Relaxed structures: Sr4RuFeO8

One point defect at a time was put into Sr4RuFeO8: O vacancy (next to 1 Ru); O interstitial; H interstitial. The perfect cell has 28 atoms. Its lattice was held, and the atoms relaxed.

A neutral O vacancy (next to 1 Ru) in Sr4RuFeO8 (Cmmm), 28-atom cell, spin-polarized, relaxed in PBEsol (doubtful):
27
Lattice="-2.7272 -6.1638 0 -5.4545 0 -5.4548 5.4545 0 -5.4548" pbc="T T T"
Ru 0.005 -6.031 -8.182
Sr -2.766 -4.421 -8.182
O 0.13 -4.043 -8.182
O -2.71 -2.027 -8.182
Sr -0.128 -1.691 -8.182
O -4.068 -6.106 -6.773
O 1.377 -0.086 -6.834
Sr -2.735 -1.757 -5.581
Sr -5.457 -4.358 -5.482
O 2.71 -4.2 -5.515
O 0.007 -1.958 -5.483
Fe -0.005 0 -5.453
Fe 5.449 0 -5.457
Sr -0.002 -4.358 -5.427
O -2.745 -4.2 -5.394
O -5.447 -1.958 -5.426
Sr 2.72 -1.757 -5.328
O -1.403 -6.152 -4.123
O 1.387 -6.106 -4.136
O -1.379 -0.189 -4.067
O -4.077 -0.086 -4.075
Ru -0.003 -6.121 -2.727
Sr -2.697 -4.506 -2.727
O -0.057 -4.097 -2.727
Sr 0.132 -1.747 -2.727
O -1.379 -0.189 -1.387
O -1.403 -6.152 -1.332

A neutral O interstitial in Sr4RuFeO8 (Cmmm), 28-atom cell, spin-polarized, relaxed in r2SCAN:
29
Lattice="-2.7718 -6.2484 0 -5.5437 0 -5.5445 5.5437 0 -5.5445" pbc="T T T"
Fe -0.002 -0.003 -11.068
O -4.167 -6.24 -9.65
O -1.389 -6.24 -9.655
O -2.848 -2.001 -8.389
Sr -2.794 -4.462 -8.29
O 0.024 -4.267 -8.292
Sr 0.004 -1.797 -8.312
Ru -2.777 -0.012 -8.285
O -1.371 -6.21 -6.924
O -1.413 -0.189 -6.915
O -4.163 -0.022 -6.933
Sr 0.124 -4.549 -5.586
O 2.771 -4.272 -5.557
O -3.015 -4.245 -5.64
O 0.328 -1.972 -5.637
Fe -2.789 -6.107 -5.538
Sr -5.577 -4.467 -5.518
O -5.59 -2.004 -5.484
Sr -2.951 -1.812 -5.535
Sr 2.844 -1.816 -5.513
O -0.793 -2.557 -4.896
O -1.376 -6.118 -4.121
O -1.399 -0.003 -4.118
Ru -2.769 -0.014 -2.762
Sr -2.761 -4.447 -2.749
O -2.845 -1.985 -2.716
Sr 0.006 -1.814 -2.729
O 0.087 -4.31 -2.587
O -1.378 -0.046 -1.411

A neutral O interstitial in Sr4RuFeO8 (Cmmm), 28-atom cell, spin-polarized, relaxed in PBEsol (doubtful):
29
Lattice="-2.7272 -6.1638 0 -5.4545 0 -5.4548 5.4545 0 -5.4548" pbc="T T T"
Fe -0.005 -0.001 -10.893
O -1.338 -0.001 -9.541
O 1.325 -0.001 -9.547
Sr -2.734 -4.412 -8.165
O 0.02 -4.166 -8.175
O -2.793 -1.99 -8.236
Sr 0.007 -1.761 -8.191
Ru -5.457 -6.159 -8.148
O -6.857 -6.163 -6.775
O -1.385 -6.123 -6.783
O -1.357 -0.176 -6.76
Fe -2.745 -6.064 -5.452
Sr 0.096 -4.53 -5.512
O -2.92 -4.25 -5.515
O 0.271 -1.814 -5.508
Sr -5.486 -4.417 -5.414
O 2.719 -4.249 -5.449
O -5.493 -1.94 -5.414
Sr -2.917 -1.793 -5.447
Sr 2.81 -1.794 -5.434
O -0.772 -2.526 -4.822
O -1.371 -6.037 -4.098
O -1.335 -0.018 -4.1
Sr -2.735 -4.4 -2.717
O -2.803 -2.003 -2.663
Sr 0.004 -1.776 -2.669
Ru -2.726 -0.017 -2.727
O 0.094 -4.216 -2.541
O -1.319 -0.048 -1.354

A neutral H interstitial in Sr4RuFeO8 (Cmmm), 28-atom cell, spin-polarized, relaxed in r2SCAN:
29
Lattice="-2.7718 -6.2484 0 -5.5437 0 -5.5445 5.5437 0 -5.5445" pbc="T T T"
O -1.3 -0.012 -9.715
O 0.003 -4.294 -8.419
Ru -5.467 -6.244 -8.335
Sr -2.695 -4.468 -8.308
O -2.675 -1.981 -8.284
Sr 0.04 -1.793 -8.182
O -6.869 -6.231 -6.957
O -4.083 -6.219 -6.961
O -1.317 -6.244 -6.968
O -5.518 -2.179 -5.653
Fe -2.677 -6.236 -5.553
Fe 2.813 -5.977 -5.59
O 0.06 -2.044 -5.607
Sr -2.531 -1.804 -5.601
Sr 2.851 -1.737 -5.56
Sr -5.443 -4.579 -5.541
Sr 0.024 -4.461 -5.544
O -2.672 -4.215 -5.52
O 2.89 -4.126 -5.477
H -4.925 -1.702 -5.055
O -4.118 -0.219 -4.22
O -1.305 -0.035 -4.164
O 1.474 -0.033 -4.16
Sr -2.695 -4.461 -2.867
O 0.066 -4.265 -2.822
Sr 0.087 -1.77 -2.785
Ru -2.71 -0.034 -2.801
O -2.65 -2.001 -2.725
O -4.093 -6.164 -1.416
